Relaxed structures: InAlPSb

In InAlPSb, one Sb atom in 7 was replaced by S, Ge or Sn. All runs used one cell of 28 atoms, in which the atoms and the lattice relaxed.

S substituting for Sb in InAlPSb (R3m), 1 in 7, relaxed in r2SCAN (VASP):
{"group": "R3", "cell": {"a": 11.199, "c": 20.956}, "sites": [["Al", "3a", 0, 0, 0.8647], ["Al", "9b", 0.0427, 0.8221, 0.5318], ["Al", "9b", 0.1476, 0.426, 0.8646], ["In", "3a", 0, 0, 0.3487], ["In", "9b", 0.0454, 0.8078, 0.0158], ["In", "9b", 0.1424, 0.428, 0.351], ["P", "3a", 0, 0, 0.9769], ["P", "9b", 0.047, 0.8124, 0.6433], ["P", "9b", 0.1422, 0.4262, 0.9769], ["S", "3a", 0, 0, 0.4966], ["Sb", "9b", 0.0563, 0.8108, 0.1516], ["Sb", "9b", 0.1426, 0.4221, 0.4861]]}

S substituting for Sb in InAlPSb (R3m), 1 in 7, relaxed in PBE (Quantum ESPRESSO):
{"group": "R3", "cell": {"a": 11.301, "c": 21.142}, "sites": [["Al", "3a", 0, 0, 0.722], ["Al", "9b", 0.0425, 0.8222, 0.3888], ["Al", "9b", 0.1476, 0.4261, 0.7218], ["In", "3a", 0, 0, 0.2045], ["In", "9b", 0.045, 0.8074, 0.873], ["In", "9b", 0.1426, 0.4283, 0.2084], ["P", "3a", 0, 0, 0.8339], ["P", "9b", 0.0469, 0.8126, 0.5001], ["P", "9b", 0.1419, 0.4259, 0.834], ["S", "3a", 0, 0, 0.3522], ["Sb", "9b", 0.0562, 0.8109, 0.0091], ["Sb", "9b", 0.1427, 0.4222, 0.3438]]}

Ge substituting for Sb in InAlPSb (R3m), 1 in 7, relaxed in r2SCAN (VASP):
{"group": "R3", "cell": {"a": 11.195, "c": 20.898}, "sites": [["Al", "3a", 0, 0, 0.1348], ["Al", "9b", 0.0485, 0.2377, 0.8009], ["Al", "9b", 0.155, 0.7105, 0.1365], ["Ge", "3a", 0, 0, 0.5139], ["In", "3a", 0, 0, 0.6398], ["In", "9b", 0.0466, 0.2379, 0.3165], ["In", "9b", 0.1422, 0.715, 0.6506], ["P", "3a", 0, 0, 0.0226], ["P", "9b", 0.0466, 0.235, 0.6886], ["P", "9b", 0.143, 0.7134, 0.0236], ["Sb", "9b", 0.0508, 0.2412, 0.1811], ["Sb", "9b", 0.1413, 0.716, 0.5152]]}

Ge substituting for Sb in InAlPSb (R3m), 1 in 7, relaxed in PBE (Quantum ESPRESSO):
{"group": "R3", "cell": {"a": 11.292, "c": 21.078}, "sites": [["Al", "3a", 0, 0, 0.5634], ["Al", "9b", 0.0484, 0.2378, 0.2295], ["Al", "9b", 0.1545, 0.7107, 0.565], ["Ge", "3a", 0, 0, 0.9422], ["In", "3a", 0, 0, 0.0685], ["In", "9b", 0.0466, 0.2379, 0.7451], ["In", "9b", 0.1424, 0.7152, 0.0792], ["P", "3a", 0, 0, 0.4513], ["P", "9b", 0.0466, 0.235, 0.1174], ["P", "9b", 0.1429, 0.7135, 0.4523], ["Sb", "9b", 0.0507, 0.241, 0.6095], ["Sb", "9b", 0.1413, 0.7158, 0.9434]]}

Sn substituting for Sb in InAlPSb (R3m), 1 in 7, relaxed in r2SCAN (VASP):
{"group": "R3", "cell": {"a": 11.259, "c": 21.02}, "sites": [["Al", "3a", 0, 0, 0.8654], ["Al", "9b", 0.0468, 0.8116, 0.5326], ["Al", "9b", 0.1418, 0.4276, 0.865], ["In", "3a", 0, 0, 0.3535], ["In", "9b", 0.0497, 0.8105, 0.0171], ["In", "9b", 0.1426, 0.4281, 0.3498], ["P", "3a", 0, 0, 0.9776], ["P", "9b", 0.0481, 0.8084, 0.6448], ["P", "9b", 0.1431, 0.4292, 0.9766], ["Sb", "9b", 0.0478, 0.8093, 0.152], ["Sb", "9b", 0.1439, 0.4282, 0.4849], ["Sn", "3a", 0, 0, 0.4851]]}

Sn substituting for Sb in InAlPSb (R3m), 1 in 7, relaxed in PBE (Quantum ESPRESSO):
{"group": "R3", "cell": {"a": 11.358, "c": 21.196}, "sites": [["Al", "3a", 0, 0, 0.8653], ["Al", "9b", 0.047, 0.8111, 0.5326], ["Al", "9b", 0.1416, 0.4276, 0.8649], ["In", "3a", 0, 0, 0.3535], ["In", "9b", 0.0497, 0.8106, 0.0171], ["In", "9b", 0.1425, 0.428, 0.3496], ["P", "3a", 0, 0, 0.9774], ["P", "9b", 0.0481, 0.8083, 0.6446], ["P", "9b", 0.1432, 0.4293, 0.9764], ["Sb", "9b", 0.0477, 0.8093, 0.1524], ["Sb", "9b", 0.1439, 0.4283, 0.4851], ["Sn", "3a", 0, 0, 0.4855]]}
